Relaxed structures: Ti4TaRu3Al2

In Ti4TaRu3Al2, every Ru atom was replaced by Mo, Ag or W. Each began in the structure of Ti4TaRu3Al2, and the atoms and the lattice relaxed within its symmetry.

Ti4TaMo3Al2 (P4mm), relaxed in PBEsol:
{"group": "P4mm", "cell": {"a": 3.232, "c": 15.142}, "sites": [["Al", "1b", 0.5, 0.5, 0.5002], ["Al", "1b", 0.5, 0.5, 0.8974], ["Mo", "1b", 0.5, 0.5, 0.0974], ["Mo", "1b", 0.5, 0.5, 0.3047], ["Mo", "1b", 0.5, 0.5, 0.7], ["Ta", "1a", 0, 0, 0.004], ["Ti", "1a", 0, 0, 0.2018], ["Ti", "1a", 0, 0, 0.3937], ["Ti", "1a", 0, 0, 0.607], ["Ti", "1a", 0, 0, 0.7938]]}

Ti4TaAg3Al2 (P4mm), relaxed in PBEsol:
{"group": "P4mm", "cell": {"a": 2.811, "c": 20.473}, "sites": [["Ag", "1b", 0.5, 0.5, 0.0999], ["Ag", "1b", 0.5, 0.5, 0.303], ["Ag", "1b", 0.5, 0.5, 0.6992], ["Al", "1b", 0.5, 0.5, 0.5014], ["Al", "1b", 0.5, 0.5, 0.8966], ["Ta", "1a", 0, 0, 0.9935], ["Ti", "1a", 0, 0, 0.2016], ["Ti", "1a", 0, 0, 0.4058], ["Ti", "1a", 0, 0, 0.597], ["Ti", "1a", 0, 0, 0.8019]]}

Ti4TaW3Al2 (P4mm), relaxed in PBEsol:
{"group": "P4mm", "cell": {"a": 3.241, "c": 15.156}, "sites": [["Al", "1b", 0.5, 0.5, 0.5004], ["Al", "1b", 0.5, 0.5, 0.8973], ["Ta", "1a", 0, 0, 0.0029], ["Ti", "1a", 0, 0, 0.2018], ["Ti", "1a", 0, 0, 0.3949], ["Ti", "1a", 0, 0, 0.6062], ["Ti", "1a", 0, 0, 0.7949], ["W", "1b", 0.5, 0.5, 0.0975], ["W", "1b", 0.5, 0.5, 0.3039], ["W", "1b", 0.5, 0.5, 0.7002]]}

Ti4TaAg3Al2 (P4mm), held on the lattice of Ti4TaRu3Al2, spin-polarized, relaxed in r2SCAN:
{"group": "P4mm", "cell": {"a": 3.048, "c": 16.444}, "sites": [["Ag", "1b", 0.5, 0.5, 0.1061], ["Ag", "1b", 0.5, 0.5, 0.3068], ["Ag", "1b", 0.5, 0.5, 0.6947], ["Al", "1b", 0.5, 0.5, 0.5005], ["Al", "1b", 0.5, 0.5, 0.8937], ["Ta", "1a", 0, 0, 0.9956], ["Ti", "1a", 0, 0, 0.2053], ["Ti", "1a", 0, 0, 0.4056], ["Ti", "1a", 0, 0, 0.5952], ["Ti", "1a", 0, 0, 0.7966]]}

Ti4TaAg3Al2 (P4mm), held on the lattice of Ti4TaRu3Al2, spin-polarized, relaxed in PBEsol:
{"group": "P4mm", "cell": {"a": 3.023, "c": 16.46}, "sites": [["Ag", "1b", 0.5, 0.5, 0.1079], ["Ag", "1b", 0.5, 0.5, 0.3047], ["Ag", "1b", 0.5, 0.5, 0.6953], ["Al", "1b", 0.5, 0.5, 0.5002], ["Al", "1b", 0.5, 0.5, 0.8937], ["Ta", "1a", 0, 0, 0.9964], ["Ti", "1a", 0, 0, 0.2048], ["Ti", "1a", 0, 0, 0.4044], ["Ti", "1a", 0, 0, 0.5958], ["Ti", "1a", 0, 0, 0.7967]]}
